Relaxed structures: Rh5CoAl4

Films of Rh5CoAl4 with (110) faces were cut to different thicknesses. Each has the bulk's composition, and bare surfaces. The in-plane lattice was held at the bulk's, and all atoms relaxed.

Rh5CoAl4 (P4/mmm), spin-polarized, relaxed in r2SCAN:
{"group": "P4/mmm", "cell": {"a": 2.959, "c": 15.003}, "sites": [["Al", "2g", 0, 0, 0.1983], ["Al", "2g", 0, 0, 0.3996], ["Co", "1a", 0, 0, 0], ["Rh", "1d", 0.5, 0.5, 0.5], ["Rh", "2h", 0.5, 0.5, 0.1036], ["Rh", "2h", 0.5, 0.5, 0.3016]]}

The (110) surface of Rh5CoAl4 (P4/mmm), 4.2 Å film, spin-polarized, relaxed in PBEsol:
20
Lattice="14.919 0 0 0 4.1723 0 0 0 15.0861" pbc="T T F"
Rh 4.422 0 6.538
Rh 7.459 0 6.536
Rh 10.497 0 6.538
Co 0 2.086 6.457
Al 2.916 2.086 6.451
Al 5.938 2.086 6.517
Al 8.981 2.086 6.517
Al 12.003 2.086 6.451
Rh 1.426 0 6.599
Rh 13.493 0 6.599
Rh 1.426 2.086 8.487
Rh 4.422 2.086 8.548
Rh 7.459 2.086 8.55
Rh 10.497 2.086 8.548
Rh 13.493 2.086 8.487
Co 0 0 8.629
Al 2.916 0 8.635
Al 5.938 0 8.569
Al 8.981 0 8.569
Al 12.003 0 8.635

The (110) surface of Rh5CoAl4 (P4/mmm), 4.2 Å film, spin-polarized, relaxed in r2SCAN:
20
Lattice="15.0023 0 0 0 4.1851 0 0 0 15.0861" pbc="T T F"
Rh 4.507 0 6.529
Rh 7.501 0 6.524
Rh 10.495 0 6.529
Al 3.003 2.093 6.472
Al 6.001 2.093 6.518
Al 9.001 2.093 6.518
Al 12 2.093 6.472
Rh 1.546 0 6.577
Rh 13.457 0 6.577
Co 0 2.093 6.58
Co 0 0 8.506
Rh 1.546 2.093 8.509
Rh 13.457 2.093 8.509
Al 3.003 0 8.614
Al 6.001 0 8.568
Al 9.001 0 8.568
Al 12 0 8.614
Rh 4.507 2.093 8.557
Rh 7.501 2.093 8.562
Rh 10.495 2.093 8.557

The (110) surface of Rh5CoAl4 (P4/mmm), 6.3 Å film, spin-polarized, relaxed in PBEsol:
30
Lattice="14.919 0 0 0 4.1723 0 0 0 17.1721" pbc="T T F"
Al 2.949 2.086 6.409
Al 5.964 2.086 6.445
Al 8.955 2.086 6.445
Al 11.969 2.086 6.409
Rh 1.506 0 6.618
Rh 4.483 0 6.558
Rh 7.459 0 6.569
Rh 10.436 0 6.558
Rh 13.413 0 6.618
Co 0 2.086 6.628
Co 0 0 8.586
Al 3.011 0 8.586
Al 5.969 0 8.586
Al 8.95 0 8.586
Al 11.908 0 8.586
Rh 1.543 2.086 8.586
Rh 4.489 2.086 8.586
Rh 7.459 2.086 8.586
Rh 10.43 2.086 8.586
Rh 13.376 2.086 8.586
Co 0 2.086 10.544
Rh 1.506 0 10.555
Rh 4.483 0 10.615
Rh 7.459 0 10.604
Rh 10.436 0 10.615
Rh 13.413 0 10.555
Al 5.964 2.086 10.727
Al 8.955 2.086 10.727
Al 2.949 2.086 10.763
Al 11.969 2.086 10.763

The (110) surface of Rh5CoAl4 (P4/mmm), 6.3 Å film, spin-polarized, relaxed in r2SCAN:
30
Lattice="15.0023 0 0 0 4.1851 0 0 0 17.1721" pbc="T T F"
Al 2.986 2.093 6.443
Al 12.017 2.093 6.443
Al 6.007 2.093 6.451
Al 8.995 2.093 6.451
Rh 1.531 0 6.601
Rh 4.523 0 6.557
Rh 7.501 0 6.56
Rh 10.479 0 6.557
Rh 13.471 0 6.601
Co 0 2.093 6.587
Co 0 0 8.586
Al 3.034 0 8.586
Al 6.011 0 8.586
Al 8.991 0 8.586
Al 11.968 0 8.586
Rh 1.561 2.093 8.586
Rh 4.522 2.093 8.586
Rh 7.501 2.093 8.586
Rh 10.481 2.093 8.586
Rh 13.441 2.093 8.586
Rh 1.531 0 10.571
Rh 4.523 0 10.616
Rh 7.501 0 10.612
Rh 10.479 0 10.616
Rh 13.471 0 10.571
Co 0 2.093 10.585
Al 2.986 2.093 10.729
Al 6.007 2.093 10.721
Al 8.995 2.093 10.721
Al 12.017 2.093 10.729

The (110) surface of Rh5CoAl4 (P4/mmm), 8.3 Å film, spin-polarized, relaxed in PBEsol:
40
Lattice="14.919 0 0 0 4.1723 0 0 0 19.2582" pbc="T T F"
Al 2.94 2.086 6.391
Al 5.968 2.086 6.411
Al 8.951 2.086 6.411
Al 11.979 2.086 6.391
Rh 4.471 0 6.541
Rh 7.459 0 6.545
Rh 10.448 0 6.541
Rh 1.466 0 6.662
Rh 13.453 0 6.662
Co 0 2.086 6.668
Al 3.026 0 8.572
Al 5.978 0 8.555
Al 8.941 0 8.555
Al 11.893 0 8.572
Rh 1.576 2.086 8.594
Rh 4.516 2.086 8.594
Rh 7.459 2.086 8.602
Rh 10.403 2.086 8.594
Rh 13.343 2.086 8.594
Co 0 0 8.72
Co 0 2.086 10.538
Rh 1.576 0 10.664
Rh 4.516 0 10.664
Rh 7.459 0 10.657
Rh 10.403 0 10.664
Rh 13.343 0 10.664
Al 3.026 2.086 10.686
Al 5.978 2.086 10.704
Al 8.941 2.086 10.704
Al 11.893 2.086 10.686
Co 0 0 12.59
Rh 1.466 2.086 12.596
Rh 13.453 2.086 12.596
Rh 4.471 2.086 12.717
Rh 7.459 2.086 12.713
Rh 10.448 2.086 12.717
Al 5.968 0 12.847
Al 8.951 0 12.847
Al 2.94 0 12.867
Al 11.979 0 12.867

The (110) surface of Rh5CoAl4 (P4/mmm), 8.3 Å film, spin-polarized, relaxed in r2SCAN:
40
Lattice="15.0023 0 0 0 4.1851 0 0 0 19.2582" pbc="T T F"
Al 2.974 2.093 6.431
Al 6.004 2.093 6.435
Al 8.998 2.093 6.435
Al 12.029 2.093 6.431
Rh 4.51 0 6.54
Rh 7.501 0 6.542
Rh 10.492 0 6.54
Rh 1.508 0 6.616
Rh 13.495 0 6.616
Co 0 2.093 6.614
Co 0 0 8.64
Al 3.031 0 8.563
Al 6.01 0 8.551
Al 8.992 0 8.551
Al 11.972 0 8.563
Rh 1.576 2.093 8.604
Rh 4.536 2.093 8.601
Rh 7.501 2.093 8.607
Rh 10.467 2.093 8.601
Rh 13.427 2.093 8.604
Co 0 2.093 10.618
Rh 1.576 0 10.654
Rh 4.536 0 10.657
Rh 7.501 0 10.652
Rh 10.467 0 10.657
Rh 13.427 0 10.654
Al 3.031 2.093 10.695
Al 6.01 2.093 10.708
Al 8.992 2.093 10.708
Al 11.972 2.093 10.695
Co 0 0 12.645
Rh 1.508 2.093 12.642
Rh 13.495 2.093 12.642
Rh 4.51 2.093 12.718
Rh 7.501 2.093 12.717
Rh 10.492 2.093 12.718
Al 2.974 0 12.827
Al 6.004 0 12.823
Al 8.998 0 12.823
Al 12.029 0 12.827
